Relaxed structures: Zn3CdSn4As6Sb2

In Zn3CdSn4As6Sb2, every Sn atom was replaced by Si, Ge or Pb. Each began in the structure of Zn3CdSn4As6Sb2, and the atoms and the lattice relaxed within its symmetry.

Zn3CdSi4As6Sb2 (P1), relaxed in PBEsol (VASP):
16
Lattice="6.2678 -2.8872 -0.0267 3.6721 2.876 5.1613 -2.5852 -5.7608 5.1906" pbc="T T T"
As 4.938 -1.419 2.467
Si 3.073 -0.125 3.12
As 1.318 -1.59 3.799
Zn -0.603 -5.757 4.501
Cd 5.667 -2.872 4.464
Sb 3.594 -4.474 5.191
Sb 3.685 1.317 5.164
Zn 7.976 -0.001 5.785
Zn 1.68 -2.877 5.897
As -0.161 -4.396 6.54
As 6.173 -1.484 6.605
Si 4.272 -5.903 7.172
Si 4.295 -0.151 7.192
As 2.386 -1.471 7.773
Si 6.741 -3.046 8.327
As 4.883 -4.422 8.955

Zn3CdGe4As6Sb2 (P1), relaxed in PBEsol (VASP):
16
Lattice="6.408 -2.9214 -0.0041 3.7735 2.9109 5.2349 -2.6256 -5.833 5.2442" pbc="T T T"
As 5.062 -1.507 2.516
Ge 3.166 -0.121 3.172
As 1.334 -1.604 3.901
Cd 5.812 -2.916 4.544
Zn -0.597 -5.832 4.554
Sb 3.786 1.397 5.24
Sb 3.689 -4.468 5.271
Zn 8.169 0.001 5.88
Zn 1.731 -2.912 5.971
As -0.111 -4.443 6.556
As 6.364 -1.497 6.651
Ge 4.386 -5.976 7.265
Ge 4.411 -0.154 7.285
As 2.468 -1.56 7.874
Ge 6.927 -3.086 8.461
As 4.991 -4.474 9.135

Zn3CdPb4As6Sb2 (P1), relaxed in PBEsol (VASP):
16
Lattice="6.8727 -3.0547 0.0745 4.1061 3.0308 5.5007 -2.7524 -6.1019 5.4516" pbc="T T T"
As 5.473 -1.801 2.683
Pb 3.441 -0.14 3.383
As 1.382 -1.714 4.291
Cd 6.311 -3.077 4.797
Sb 4.108 1.706 5.52
Sb 4.021 -4.431 5.562
Zn 8.805 0.011 6.22
Zn 1.895 -3.085 6.277
As 0.06 -4.671 6.661
As 7.015 -1.563 6.814
Pb 4.795 -6.253 7.616
Pb 4.8 -0.18 7.614
As 2.737 -1.872 8.245
Pb 7.536 -3.234 8.93
As 5.355 -4.677 9.787
Zn 3.524 -3.078 10.244

Zn3CdPb4As6Sb2 (P1), held on the lattice of Zn3CdSn4As6Sb2, relaxed in r2SCAN (VASP):
16
Lattice="6.7414 -3.0284 0.0393 4.0048 3.0154 5.4424 -2.7234 -6.0405 5.406" pbc="T T T"
As 5.358 -1.774 2.616
Pb 3.372 -0.135 3.337
As 1.345 -1.69 4.233
Cd 6.179 -3.03 4.722
Sb 3.92 -4.382 5.495
Sb 4.002 1.682 5.456
Zn 8.607 0.016 6.125
Zn 1.828 -3.042 6.211
As 0.026 -4.623 6.599
As 6.845 -1.542 6.742
Pb 4.679 -6.185 7.52
Pb 4.675 -0.167 7.537
As 2.64 -1.833 8.16
Pb 7.359 -3.185 8.836
As 5.21 -4.622 9.664
Zn 3.41 -3.032 10.139

Zn3CdPb4As6Sb2 (P1), held on the lattice of Zn3CdSn4As6Sb2, relaxed in PBEsol (VASP):
16
Lattice="6.7146 -3.018 0.0437 3.9915 3.0028 5.4238 -2.7068 -6.0151 5.3818" pbc="T T T"
As 5.341 -1.774 2.612
Pb 3.355 -0.135 3.341
As 1.34 -1.704 4.231
Cd 6.174 -3.021 4.694
Sb 3.989 1.702 5.44
Sb 3.91 -4.333 5.464
Zn 8.568 0.019 6.111
Zn 1.814 -3.031 6.207
As 0.034 -4.616 6.57
As 6.83 -1.544 6.705
Pb 4.665 -6.151 7.475
Pb 4.658 -0.168 7.496
As 2.638 -1.835 8.137
Pb 7.332 -3.172 8.808
As 5.191 -4.611 9.632
Zn 3.415 -3.023 10.1
